Relaxed structures: Zr3TaN4

One point defect at a time was put into Zr3TaN4: N vacancy (next to 6 Zr); Zr vacancy (site 1 of 2); Zr-on-Ta antisite. The perfect cell has 32 atoms. Its lattice was held, and the atoms relaxed.

Zr3TaN4 (R-3m), relaxed in r2SCAN:
{"group": "R-3m", "cell": {"a": 3.208, "c": 31.375}, "sites": [["N", "6c", 0, 0, 0.1284], ["N", "6c", 0, 0, 0.3761], ["Ta", "3b", 0, 0, 0.5], ["Zr", "3a", 0, 0, 0], ["Zr", "6c", 0, 0, 0.2484]]}

Zr3TaN4 (R-3m), relaxed in PBEsol:
{"group": "R-3m", "cell": {"a": 3.186, "c": 31.179}, "sites": [["N", "6c", 0, 0, 0.1282], ["N", "6c", 0, 0, 0.376], ["Ta", "3b", 0, 0, 0.5], ["Zr", "3a", 0, 0, 0], ["Zr", "6c", 0, 0, 0.2485]]}

A neutral N vacancy (next to 6 Zr) in Zr3TaN4 (R-3m), 32-atom cell, relaxed in r2SCAN:
{"group": "R3m", "cell": {"a": 6.417, "c": 31.375}, "sites": [["N", "3a", 0, 0, 0.3705], ["N", "3a", 0, 0, 0.626], ["N", "3a", 0, 0, 0.8757], ["N", "9b", 0.0012, 0.5006, 0.1239], ["N", "9b", 0.1667, 0.3334, 0.2096], ["N", "9b", 0.1699, 0.3398, 0.7057], ["N", "9b", 0.1701, 0.3403, 0.9624], ["Ta", "3a", 0, 0, 0.9977], ["Ta", "9b", 0.1753, 0.3506, 0.3341], ["Zr", "3a", 0, 0, 0.2519], ["Zr", "3a", 0, 0, 0.4998], ["Zr", "3a", 0, 0, 0.7489], ["Zr", "9b", 0.006, 0.503, 0.5004], ["Zr", "9b", 0.1679, 0.3358, 0.5848], ["Zr", "9b", 0.17, 0.3401, 0.0809]]}

A neutral N vacancy (next to 6 Zr) in Zr3TaN4 (R-3m), 32-atom cell, relaxed in PBEsol:
{"group": "R3m", "cell": {"a": 6.372, "c": 31.179}, "sites": [["N", "3a", 0, 0, 0.3712], ["N", "3a", 0, 0, 0.6273], ["N", "3a", 0, 0, 0.8758], ["N", "9b", 0.0006, 0.5003, 0.1239], ["N", "9b", 0.1667, 0.3335, 0.2093], ["N", "9b", 0.1674, 0.3349, 0.7057], ["N", "9b", 0.168, 0.336, 0.962], ["Ta", "3a", 0, 0, 0.9995], ["Ta", "9b", 0.171, 0.3421, 0.3337], ["Zr", "3a", 0, 0, 0.2516], ["Zr", "3a", 0, 0, 0.4996], ["Zr", "3a", 0, 0, 0.7491], ["Zr", "9b", 0.007, 0.5035, 0.5008], ["Zr", "9b", 0.1669, 0.3338, 0.5846], ["Zr", "9b", 0.1703, 0.3406, 0.0807]]}

A neutral Zr vacancy (site 1 of 2) in Zr3TaN4 (R-3m), 32-atom cell, relaxed in r2SCAN:
{"group": "R-3m", "cell": {"a": 6.417, "c": 31.375}, "sites": [["N", "6c", 0, 0, 0.1274], ["N", "6c", 0, 0, 0.3756], ["N", "18h", 0.0134, 0.5067, 0.1274], ["N", "18h", 0.016, 0.508, 0.3778], ["Ta", "3b", 0, 0, 0.5], ["Ta", "9d", 0, 0.5, 0.5], ["Zr", "6c", 0, 0, 0.2435], ["Zr", "9e", 0, 0.5, 0], ["Zr", "18h", 0.0093, 0.5046, 0.7489]]}

A neutral Zr vacancy (site 1 of 2) in Zr3TaN4 (R-3m), 32-atom cell, relaxed in PBEsol:
{"group": "R-3m", "cell": {"a": 6.372, "c": 31.179}, "sites": [["N", "6c", 0, 0, 0.1274], ["N", "6c", 0, 0, 0.3756], ["N", "18h", 0.009, 0.5045, 0.1274], ["N", "18h", 0.0142, 0.5071, 0.3775], ["Ta", "3b", 0, 0, 0.5], ["Ta", "9d", 0, 0.5, 0.5], ["Zr", "6c", 0, 0, 0.2447], ["Zr", "9e", 0, 0.5, 0], ["Zr", "18h", 0.0074, 0.5037, 0.7492]]}

A neutral Zr-on-Ta antisite in Zr3TaN4 (R-3m), 32-atom cell, relaxed in r2SCAN:
{"group": "R-3m", "cell": {"a": 6.417, "c": 31.375}, "sites": [["N", "6c", 0, 0, 0.1241], ["N", "6c", 0, 0, 0.3719], ["N", "18h", 0.0002, 0.5001, 0.1242], ["N", "18h", 0.0063, 0.5032, 0.3728], ["Ta", "9e", 0, 0.5, 0], ["Zr", "3a", 0, 0, 0], ["Zr", "3b", 0, 0, 0.5], ["Zr", "6c", 0, 0, 0.2513], ["Zr", "9d", 0, 0.5, 0.5], ["Zr", "18h", 0.001, 0.5005, 0.2513]]}

A neutral Zr-on-Ta antisite in Zr3TaN4 (R-3m), 32-atom cell, relaxed in PBEsol:
{"group": "R-3m", "cell": {"a": 6.372, "c": 31.179}, "sites": [["N", "6c", 0, 0, 0.1242], ["N", "6c", 0, 0, 0.372], ["N", "18h", 0.0005, 0.5003, 0.1243], ["N", "18h", 0.0065, 0.5032, 0.3728], ["Ta", "9e", 0, 0.5, 0], ["Zr", "3a", 0, 0, 0], ["Zr", "3b", 0, 0, 0.5], ["Zr", "6c", 0, 0, 0.251], ["Zr", "9d", 0, 0.5, 0.5], ["Zr", "18h", 0.0007, 0.5003, 0.2513]]}
